Crystal record: Zr12In2BiAs (Fm-3)

This crystal was modelled from Ti6InBi (Pm-3) by replacing Ti by Zr, then replacing 50% of the Bi by Sb in an ordered pattern, then replacing Sb by As.

VASP relaxed the cell in r2SCAN, with PBE PAW potentials (As, Zr_sv, In_d, Bi_d), a 450 eV cutoff, Gaussian smearing of 0.1 eV. A copy was also relaxed with PBEsol (VASP) and the machine-learned potential PET-MAD-S 1.6.

Computing times, on virtual CPUs of a shared AMD EPYC server
Method | k-points | One run
r2SCAN (VASP) | 6×6×6 | 3.8 min on 16 CPUs
PBEsol (VASP) | 6×6×6 | 2.3 min on 8 CPUs
PET-MAD-S 1.6 | n/a | under 1 s on 1 CPU
One run is the wall time to compute the 16-atom cell from scratch, at fixed geometry with those k-points, plus any analysis of its bands, orbitals and charges, which differs between methods.

The density of states is a broadened average over interpolated bands, and can be 20% or more from the value at the Fermi level itself. A review of the runs doubts the density of states, as the average over energy may be far from the value at the Fermi level itself, and can even change the other way.

The crystal is cubic (Fm-3). Its primitive cell in POSCAR format:
Zr12In2BiAs
1.0
5.6189 0 5.6189
0 5.6189 5.6189
0 -5.6189 5.6189
Zr In As Bi
12 2 1 1
Direct
0.2488 0.1361 0.1151
0.2488 0.6151 0.6361
0.7512 0.8849 0.8639
0.7512 0.3639 0.3849
0.5 0.8849 0.6361
0.5 0.3639 0.1151
0.5 0.1361 0.3849
0.5 0.6151 0.8639
0.021 0.3639 0.8639
0.979 0.8849 0.3849
0.021 0.6151 0.1151
0.979 0.1361 0.6361
0 0 0
0 0.5 0.5
0.5 0.25 0.75
0.5 0.75 0.25

Formation energy (eV/atom): r2SCAN gives −0.337, PBEsol gives −0.332, PET-MAD-S 1.6 gives −0.362
Volume per atom (Å³): r2SCAN gives 22.18, PBEsol gives 21.40, PET-MAD-S 1.6 gives 22.20
Bulk modulus (GPa): PET-MAD-S 1.6 gives 93
Density of states within 0.4 eV of E_F (states/eV per atom): r2SCAN gives 1.09, PBEsol gives 1.16

It has no band gap in r2SCAN, and the states at the Fermi level are mainly Zr d.

At 0 K, PET-MAD-S 1.6 finds no imaginary vibration at the zone centre.